Crystal record: K4CoGe2O7 (P-1)

The starting structure is that of Rb4CuSi2O7 (P-1), with Cu replaced by Co, Rb replaced by K, and Si replaced by Ge.

Method
VASP relaxed the atoms and the lattice in PBE+U, with PBE PAW potentials (O, K_sv, Co, Ge_d), a 520 eV cutoff, Gaussian smearing of 0.05 eV, U = 3.32 eV on Co d and 4×4×4 k-points along the computed cell's own vectors. r2SCAN was run once at that geometry, with no U, from the same starting spins. The spins are collinear and spin–orbit coupling is left out, so no moment has an orbital part. An atom's moment is the part within a sphere round it, so the atoms' moments needn't add up to the cell's. In a test, such moments on V to Ni lay typically 0.2 to 0.4 μB from measured ordered moments. In a test, a search of spin orders like the one below ended with antiparallel spins for three in four known antiferromagnets, and with parallel ones for seven in eight ferromagnets.

Computing times, on virtual CPUs of a shared server
Method | k-points | Work | Runs | Total CPU time
PBE+U (VASP) | 4×4×4 | 1 cell of 14 atoms, relaxed | 10 | 8.7 h
r2SCAN (VASP) | 4×4×4 | 1 cell of 14 atoms, fixed geometry | 1 | 43 min
A total includes any relaxation, mostly from another method's geometry, and further runs for band edges, spin states, other properties or references, whose cells and meshes can differ.

The PBE+U formation energy is against the pure elements, each relaxed by the same method but with no U on Co. It includes the fitted corrections of Wang et al. (2021) that the Materials Project uses: −0.687 eV for each O and −1.638 eV for each Co. In a test on known compounds, such values lay typically 0.05 eV per atom from measured enthalpies, and over 0.18 in one case of ten. It doesn't show whether the crystal is stable against other compounds.

Structure
The crystal is triclinic (P-1). Its 14-atom cell in JSON:
{"lattice_angstrom": [[6.2703, 0.1191, 0.1711], [-2.0798, 6.7143, 0.0769], [-1.175, -3.4555, 6.1684]], "species": ["O", "O", "O", "O", "O", "O", "O", "K", "K", "K", "K", "Co", "Ge", "Ge"], "fractional": [[0.5011, 0.2464, 0.2375], [0.8115, 0.7255, 0.5448], [0.1885, 0.2745, 0.4552], [0.7781, 0.1788, 0.7657], [0.2219, 0.8212, 0.2343], [0.4989, 0.7536, 0.7625], [0.0, 0.0, 0.0], [0.3071, 0.0619, 0.7091], [0.6929, 0.9381, 0.2909], [0.9283, 0.4506, 0.2179], [0.0717, 0.5494, 0.7821], [0.5, 0.5, 0.5], [0.2291, 0.0675, 0.2286], [0.7709, 0.9325, 0.7714]]}

Spin moments in μB, in the same order of atoms:
PBE+U: 0.06 0.06 0.06 0.00 0.00 0.06 0.00 0.00 0.00 0.00 0.00 2.67 0.00 0.00
r2SCAN: 0.08 0.08 0.08 0.00 0.00 0.08 0.00 0.00 0.00 0.00 0.00 2.64 −0.01 −0.01

Results
Net spin moment of the 14-atom cell: PBE+U gives 3.00 μB, r2SCAN gives 3.00 μB
Formation energy: PBE+U gives −1.959 eV/atom
Volume: PBE+U gives 18.96 Å³ per atom

In PBE+U the state given has parallel spins, and a gap at the computed k-points. Its spins started with sizes of 4 μB on Co. The crystal was first relaxed from a start with parallel spins, and two other patterns of signs were then tried at that geometry. The first state is the one given. The nearest other had antiparallel spins that cancel, and lay within 1 meV per atom of Co of it, above or below. So small a difference leaves the true order open. The relaxation kept the symmetry of the atoms and their starting spins. Any distortions of under 0.02 Å were then averaged out.